Relaxed structures: NiV2Se4

Films of NiV2Se4 with (010) faces were cut to different thicknesses. Each has the bulk's composition, and bare surfaces. The in-plane lattice was held at the bulk's, and all atoms relaxed.

NiV2Se4 (C2/m), relaxed in r2SCAN:
{"group": "C2/m", "cell": {"a": 12.92, "b": 3.393, "c": 6.171, "beta": 117.17}, "sites": [["Ni", "2a", 0, 0, 0], ["Se", "4i", 0.1061, 0, 0.4479], ["Se", "4i", 0.138, 0.5, 0.9803], ["V", "4i", 0.2458, 0.5, 0.6857]]}

NiV2Se4 (C2/m), relaxed in PBEsol:
{"group": "C2/m", "cell": {"a": 12.687, "b": 3.326, "c": 6.068, "beta": 116.54}, "sites": [["Ni", "2a", 0, 0, 0], ["Se", "4i", 0.1022, 0, 0.4434], ["Se", "4i", 0.1394, 0.5, 0.9761], ["V", "4i", 0.244, 0.5, 0.6859]]}

The (010) surface of NiV2Se4 (C2/m), 5.0 Å film, relaxed in r2SCAN:
21
Lattice="11.495 0.0631 0 -0.1808 6.1679 0 0 0 16.3274" pbc="T T F"
Se 7.361 1.678 6.133
Se 3.953 4.553 6.133
Se 1.54 0.721 6.397
Se 9.774 5.51 6.397
Ni 5.657 3.115 6.817
V 2.864 2.661 7.037
V 8.45 3.57 7.037
Ni 0 0 8.164
V 8.596 0.393 8.164
Se 4.668 1.451 8.164
Se 10.183 2.351 8.164
Se 1.131 3.88 8.164
Se 6.646 4.78 8.164
V 2.718 5.838 8.164
V 2.864 2.661 9.291
V 8.45 3.57 9.291
Ni 5.657 3.115 9.511
Se 1.54 0.721 9.93
Se 9.774 5.51 9.93
Se 7.361 1.678 10.195
Se 3.953 4.553 10.195

The (010) surface of NiV2Se4 (C2/m), 5.0 Å film, relaxed in PBEsol:
21
Lattice="11.3571 -0.0016 0 -0.2127 6.0643 0 0 0 16.3274" pbc="T T F"
Se 7.244 1.554 6.165
Se 3.9 4.509 6.165
Se 1.502 0.692 6.403
Se 9.642 5.371 6.403
Ni 5.572 3.031 6.829
V 2.831 2.611 7.053
V 8.314 3.452 7.053
Ni 0 0 8.164
V 8.5 0.357 8.164
Se 4.623 1.377 8.164
Se 10.082 2.269 8.164
Se 1.063 3.794 8.164
Se 6.521 4.686 8.164
V 2.645 5.706 8.164
V 2.831 2.611 9.274
V 8.314 3.452 9.274
Ni 5.572 3.031 9.499
Se 1.502 0.692 9.924
Se 9.642 5.371 9.924
Se 7.244 1.554 10.162
Se 3.9 4.509 10.162

The (010) surface of NiV2Se4 (C2/m), 6.7 Å film, relaxed in r2SCAN:
28
Lattice="11.495 0.0631 0 -0.1808 6.1679 0 0 0 17.9911" pbc="T T F"
Se 1.672 1.025 6.205
Se 9.642 5.206 6.205
Se 7.164 1.46 6.252
Se 4.15 4.771 6.252
Ni 5.657 3.115 6.88
V 2.842 2.948 7.019
V 8.472 3.283 7.019
Ni 0 0 7.714
V 8.573 0.324 8.08
Se 10.176 2.126 8.136
Se 1.138 4.105 8.136
V 2.741 5.907 8.08
Se 4.345 1.945 8.391
Se 6.969 4.286 8.391
Se 1.312 1.17 9.6
Se 10.002 5.061 9.6
Se 6.976 1.053 9.855
V 8.579 2.854 9.911
V 2.736 3.377 9.911
Se 4.338 5.178 9.855
Ni 5.657 3.115 10.277
V 2.815 0.167 10.972
V 8.499 6.064 10.972
Ni 0 0 11.111
Se 9.988 1.719 11.739
Se 1.326 4.512 11.739
Se 3.985 2.091 11.786
Se 7.33 4.14 11.786

The (010) surface of NiV2Se4 (C2/m), 6.7 Å film, relaxed in PBEsol:
28
Lattice="11.3571 -0.0016 0 -0.2127 6.0643 0 0 0 17.9911" pbc="T T F"
Se 1.646 0.974 6.231
Se 9.498 5.089 6.231
Se 7.036 1.352 6.292
Se 4.109 4.711 6.292
Ni 5.572 3.031 6.892
V 2.812 2.886 7.045
V 8.333 3.177 7.045
Ni 0 0 7.734
V 8.452 0.274 8.095
Se 10.071 2.059 8.133
Se 1.074 4.003 8.133
V 2.693 5.788 8.095
Se 4.302 1.877 8.421
Se 6.843 4.186 8.421
Se 1.271 1.154 9.571
Se 9.874 4.908 9.571
Se 6.859 0.97 9.858
V 8.478 2.755 9.896
V 2.667 3.307 9.896
Se 4.286 5.092 9.858
Ni 5.572 3.031 10.257
V 2.76 0.146 10.946
V 8.384 5.917 10.946
Ni 0 0 11.099
Se 9.894 1.678 11.699
Se 1.251 4.385 11.699
Se 3.926 2.057 11.761
Se 7.218 4.006 11.761

The (010) surface of NiV2Se4 (C2/m), 8.3 Å film, relaxed in r2SCAN:
35
Lattice="11.495 0.0631 0 -0.1808 6.1679 0 0 0 19.6548" pbc="T T F"
Se 7.184 1.512 6.099
Se 4.13 4.719 6.099
Se 1.54 0.969 6.294
Se 9.774 5.262 6.294
V 2.802 2.942 6.933
Ni 5.657 3.115 6.876
V 8.512 3.289 6.933
V 8.616 0.508 7.85
V 2.698 5.723 7.85
Ni 0 0 8.125
Se 4.304 1.803 8.219
Se 10.22 2.26 8.176
Se 1.094 3.971 8.176
Se 7.01 4.428 8.219
Se 1.58 0.804 9.827
Se 7.141 1.168 9.827
Ni 5.657 3.115 9.827
V 8.588 3.065 9.827
V 2.726 3.166 9.827
Se 4.173 5.063 9.827
Se 9.735 5.427 9.827
Se 4.304 1.803 11.436
Se 7.01 4.428 11.436
Ni 0 0 11.53
Se 10.22 2.26 11.478
Se 1.094 3.971 11.478
V 8.616 0.508 11.805
V 2.698 5.723 11.805
V 2.802 2.942 12.722
V 8.512 3.289 12.722
Ni 5.657 3.115 12.779
Se 1.54 0.969 13.361
Se 9.774 5.262 13.361
Se 7.184 1.512 13.556
Se 4.13 4.719 13.556

The (010) surface of NiV2Se4 (C2/m), 8.3 Å film, relaxed in PBEsol:
35
Lattice="11.3571 -0.0016 0 -0.2127 6.0643 0 0 0 19.6548" pbc="T T F"
Se 7.057 1.377 6.186
Se 4.088 4.686 6.186
Se 1.499 0.954 6.325
Se 9.646 5.108 6.325
Ni 5.572 3.031 6.895
V 2.742 2.907 6.962
V 8.403 3.156 6.962
V 8.509 0.406 7.941
V 2.635 5.657 7.941
Ni 0 0 8.121
Se 10.129 2.159 8.198
Se 1.016 3.903 8.198
Se 4.225 1.767 8.254
Se 6.92 4.296 8.254
Se 1.55 0.827 9.827
Se 6.981 1.051 9.827
V 8.494 2.88 9.827
Ni 5.572 3.031 9.827
V 2.651 3.183 9.827
Se 4.164 5.012 9.827
Se 9.594 5.236 9.827
Se 4.225 1.767 11.401
Se 6.92 4.296 11.401
Ni 0 0 11.534
Se 10.129 2.159 11.457
Se 1.016 3.903 11.457
V 8.509 0.406 11.713
V 2.635 5.657 11.713
V 2.742 2.907 12.693
V 8.403 3.156 12.693
Ni 5.572 3.031 12.76
Se 1.499 0.954 13.33
Se 9.646 5.108 13.33
Se 7.057 1.377 13.469
Se 4.088 4.686 13.469
